Relaxed structures: Sn2ZnO3

In Sn2ZnO3, every Zn atom was replaced by Mg or Cd. Each began in the structure of Sn2ZnO3, and the atoms and the lattice relaxed within its symmetry.

Sn2MgO3 (P4/nmm), unstable to distortion according to a learned potential, relaxed in rev-vdW-DF2 (VASP):
{"group": "P4/nmm", "origin": 2, "cell": {"a": 3.916, "c": 13.791}, "sites": [["Mg", "2c", 0.25, 0.25, 0.9876], ["O", "2a", 0.25, 0.75, 0], ["O", "4f", 0.25, 0.75, 0.3266], ["Sn", "2c", 0.25, 0.25, 0.4093], ["Sn", "2c", 0.25, 0.25, 0.756]]}

Sn2CdO3 (P4/nmm), unstable to distortion according to a learned potential, relaxed in rev-vdW-DF2 (VASP):
{"group": "P4/nmm", "origin": 2, "cell": {"a": 4.0, "c": 14.264}, "sites": [["Cd", "2c", 0.25, 0.25, 0.9382], ["O", "2a", 0.25, 0.75, 0], ["O", "4f", 0.25, 0.75, 0.3381], ["Sn", "2c", 0.25, 0.25, 0.4182], ["Sn", "2c", 0.25, 0.25, 0.7362]]}

Sn2CdO3 (P4/nmm), held on the lattice of Sn2ZnO3, relaxed in rev-vdW-DF2 (VASP):
{"group": "P4/nmm", "origin": 2, "cell": {"a": 3.908, "c": 13.629}, "sites": [["Cd", "2c", 0.25, 0.25, 0.9324], ["O", "2a", 0.25, 0.75, 0], ["O", "4f", 0.25, 0.75, 0.3423], ["Sn", "2c", 0.25, 0.25, 0.4282], ["Sn", "2c", 0.25, 0.25, 0.7342]]}
